Relaxed structures: SnTe

The crystal structure of SnTe was changed from rocksalt to zinc blende, wurtzite, Pm-3m or NiAs type. The composition was held, and the atoms and the lattice relaxed within each structure's symmetry.

SnTe (F-43m), unstable to distortion according to a learned potential, relaxed in LDA (GPAW):
{"group": "F-43m", "cell": {"a": 6.987}, "sites": [["Sn", "4a", 0, 0, 0], ["Te", "4d", 0.25, 0.25, 0.75]]}

SnTe (Pm-3m), unstable to distortion according to a learned potential, relaxed in LDA (GPAW):
{"group": "Pm-3m", "cell": {"a": 3.77}, "sites": [["Sn", "1a", 0, 0, 0], ["Te", "1b", 0.5, 0.5, 0.5]]}
